Relaxed structures: Co2C

In Co2C, a fraction x of the C atoms was replaced by B. Every composition used one cell of 12 atoms with 4 of these sites, and the atoms and the lattice relaxed.

Co2C (Pnnm), relaxed in r2SCAN:
{"group": "Pnnm", "cell": {"a": 4.32, "b": 4.324, "c": 2.851}, "sites": [["C", "2a", 0, 0, 0], ["Co", "4g", 0.1485, 0.7571, 0.5]]}

Co2C (Pnnm), relaxed in r2SCAN+rVV10:
{"group": "Pnnm", "cell": {"a": 4.308, "b": 4.313, "c": 2.845}, "sites": [["C", "2a", 0, 0, 0], ["Co", "4g", 0.1477, 0.756, 0.5]]}

Co2C (Pnnm), relaxed in HISS:
{"group": "Pnnm", "cell": {"a": 4.24, "b": 4.297, "c": 2.791}, "sites": [["C", "2a", 0, 0, 0], ["Co", "4g", 0.1485, 0.7547, 0.5]]}

Co2C (Pnnm), relaxed in HSE06:
{"group": "Pnnm", "cell": {"a": 4.271, "b": 4.314, "c": 2.816}, "sites": [["C", "2a", 0, 0, 0], ["Co", "4g", 0.1476, 0.7552, 0.5]]}

Co8BC3 (C2/m), spin-polarized, relaxed in PBEsol (doubtful: it relaxed to a cell whose proportions differ from the given one's by over 8%):
{"group": "C2/m", "cell": {"a": 8.46, "b": 5.746, "c": 6.049, "beta": 133.58}, "sites": [["B", "2a", 0, 0, 0], ["C", "2b", 0, 0.5, 0], ["C", "4h", 0, 0.2494, 0.5], ["Co", "4i", 0.1877, 0.5, 0.7414], ["Co", "4i", 0.191, 0, 0.7492], ["Co", "8j", 0.0582, 0.2581, 0.253]]}

Co8BC3 (C2/m), spin-polarized, relaxed in HSE06 (doubtful):
{"group": "C2/m", "cell": {"a": 8.399, "b": 5.753, "c": 6.225, "beta": 132.05}, "sites": [["B", "2a", 0, 0, 0], ["C", "2b", 0, 0.5, 0], ["C", "4h", 0, 0.2525, 0.5], ["Co", "4i", 0.0436, 0.5, 0.3479], ["Co", "4i", 0.0535, 0, 0.3603], ["Co", "8j", 0.2007, 0.2578, 0.1524]]}

Co4BC (Fdd2), unstable to distortion according to a learned potential, relaxed in PBEsol:
{"group": "Fdd2", "cell": {"a": 8.212, "b": 8.958, "c": 5.845}, "sites": [["B", "8a", 0, 0, 0.248], ["C", "8a", 0, 0, 0.7516], ["Co", "16b", 0.0566, 0.1304, 0.9905], ["Co", "16b", 0.0607, 0.1232, 0.5097]]}

Co4BC (Fdd2), unstable to distortion according to a learned potential, relaxed in r2SCAN+rVV10:
{"group": "Fdd2", "cell": {"a": 8.2, "b": 8.958, "c": 5.864}, "sites": [["B", "8a", 0, 0, 0.2481], ["C", "8a", 0, 0, 0.7514], ["Co", "16b", 0.056, 0.1302, 0.9908], ["Co", "16b", 0.0605, 0.1234, 0.5094]]}

Co4BC (Fdd2), unstable to distortion according to a learned potential, relaxed in HISS:
{"group": "Fdd2", "cell": {"a": 8.24, "b": 8.782, "c": 5.777}, "sites": [["B", "8a", 0, 0, 0.2474], ["C", "8a", 0, 0, 0.7527], ["Co", "16b", 0.0567, 0.1311, 0.992], ["Co", "16b", 0.0598, 0.1252, 0.508]]}

Co4BC (Fdd2), unstable to distortion according to a learned potential, relaxed in HSE06:
{"group": "Fdd2", "cell": {"a": 8.133, "b": 8.943, "c": 5.826}, "sites": [["B", "8a", 0, 0, 0.248], ["C", "8a", 0, 0, 0.7515], ["Co", "16b", 0.0548, 0.1309, 0.9912], ["Co", "16b", 0.0588, 0.1244, 0.509]]}

Co8B3C (C2/m), unstable to distortion according to a learned potential, relaxed in PBEsol:
{"group": "C2/m", "cell": {"a": 7.767, "b": 6.012, "c": 5.918, "beta": 128.43}, "sites": [["B", "2c", 0, 0, 0.5], ["B", "4g", 0, 0.255, 0], ["C", "2d", 0, 0.5, 0.5], ["Co", "4i", 0.0772, 0, 0.2494], ["Co", "4i", 0.1036, 0.5, 0.2761], ["Co", "8j", 0.1668, 0.2641, 0.7531]]}

Co2B (I4/mmm), spin-polarized, relaxed in r2SCAN:
{"group": "I4/mmm", "cell": {"a": 3.408, "c": 4.822}, "sites": [["B", "2a", 0, 0, 0], ["Co", "4d", 0, 0.5, 0.25]]}

Co2B (started in I4/mmm), spin-polarized, relaxed in PBEsol:
{"group": "Fm-3m", "cell": {"a": 4.784}, "sites": [["B", "4a", 0, 0, 0], ["Co", "8c", 0.25, 0.25, 0.25]]}

Co2B (started in I4/mmm), spin-polarized, relaxed in r2SCAN+rVV10:
{"group": "Fm-3m", "cell": {"a": 4.81}, "sites": [["B", "4a", 0, 0, 0], ["Co", "8c", 0.25, 0.25, 0.25]]}

Co2B (I4/mmm), spin-polarized, relaxed in HISS (doubtful):
{"group": "I4/mmm", "cell": {"a": 3.612, "c": 5.117}, "sites": [["B", "2a", 0, 0, 0], ["Co", "4d", 0, 0.5, 0.25]]}
